Relaxed structures: Ba3Pd2Ge4

The outermost plane of Pd on both faces of a (110) film of Ba3Pd2Ge4 was replaced by Ni, Zn or Pt. The film has 18 atoms in its cell. They relaxed, at the in-plane lattice that an earlier step gave it.

A (110) film of Ba3Pd2Ge4, about 8 Å thick (on the ordered crystal's own axes), relaxed in PBEsol:
18
Lattice="9.0338 -0.0006 0 -0.6401 6.5609 0 0 0 20.1045" pbc="T T F"
Ba 5.642 1.506 6.74
Pd 2.194 0.735 6.851
Ge 0.08 1.98 6.929
Ge 4.997 4.826 7.896
Ba 8.443 5.268 7.985
Ge 2.817 5.836 8.328
Ge 8.054 1.896 9.108
Ba 2.557 2.569 9.251
Pd 6.008 3.31 9.532
Pd 1.745 5.793 10.572
Ba 5.197 6.534 10.853
Ge 0.34 0.646 10.996
Ge 4.937 3.267 11.777
Ba 8.345 3.835 12.119
Ge 2.757 4.277 12.209
Ge 8.314 0.562 13.176
Pd 6.2 1.807 13.254
Ba 2.752 1.036 13.364

A (110) film of Ba3Pd2Ge4, about 8 Å thick (on the ordered crystal's own axes), with Ni for the outermost Pd, relaxed in PBEsol:
18
Lattice="9.0338 -0.0006 0 -0.6401 6.5609 0 0 0 19.6216" pbc="T T F"
Ba 5.681 1.503 6.529
Ge 0.185 1.895 6.727
Ni 2.154 0.704 6.797
Ge 4.981 4.818 7.65
Ba 8.453 5.245 7.754
Ge 2.817 5.895 8.084
Ge 8.075 1.902 8.876
Ba 2.566 2.586 9.016
Pd 6.012 3.302 9.28
Pd 1.741 5.801 10.341
Ba 5.187 6.517 10.606
Ge 0.319 0.64 10.746
Ge 4.936 3.209 11.538
Ba 8.334 3.857 11.867
Ge 2.773 4.285 11.971
Ni 6.24 1.838 12.825
Ge 8.209 0.647 12.894
Ba 2.713 1.04 13.093

A (110) film of Ba3Pd2Ge4, about 8 Å thick (on the ordered crystal's own axes), with Zn for the outermost Pd, relaxed in PBEsol:
18
Lattice="9.0338 -0.0006 0 -0.6401 6.5609 0 0 0 19.6216" pbc="T T F"
Ba 5.848 1.433 6.514
Ge 0.073 1.919 6.591
Zn 2.126 0.66 6.666
Ge 5.039 4.711 7.645
Ba 8.35 5.085 7.765
Ge 2.882 5.786 8.043
Ge 8.143 1.843 8.888
Ba 2.601 2.636 9.091
Pd 6.069 3.211 9.377
Pd 1.685 5.892 10.245
Ba 5.153 6.467 10.53
Ge 0.251 0.699 10.734
Ge 4.872 3.317 11.578
Ba 8.438 4.018 11.857
Ge 2.715 4.392 11.977
Ge 8.321 0.623 13.031
Zn 6.268 1.882 12.956
Ba 2.546 1.11 13.107

A (110) film of Ba3Pd2Ge4, about 8 Å thick (on the ordered crystal's own axes), with Pt for the outermost Pd, relaxed in PBEsol:
18
Lattice="9.0338 -0.0006 0 -0.6401 6.5609 0 0 0 19.6216" pbc="T T F"
Ba 5.53 1.491 6.474
Pt 2.182 0.749 6.709
Ge 0.099 2.012 6.651
Ge 4.988 4.786 7.622
Ba 8.44 5.287 7.715
Ge 2.82 5.812 8.108
Ge 8.065 1.917 8.846
Ba 2.528 2.574 9.063
Pd 6.007 3.3 9.272
Pd 1.747 5.803 10.35
Ba 5.226 6.529 10.559
Ge 0.329 0.625 10.775
Ge 4.934 3.291 11.514
Ba 8.348 3.815 11.907
Ge 2.765 4.317 12
Pt 6.212 1.793 12.913
Ge 8.295 0.53 12.971
Ba 2.864 1.051 13.148
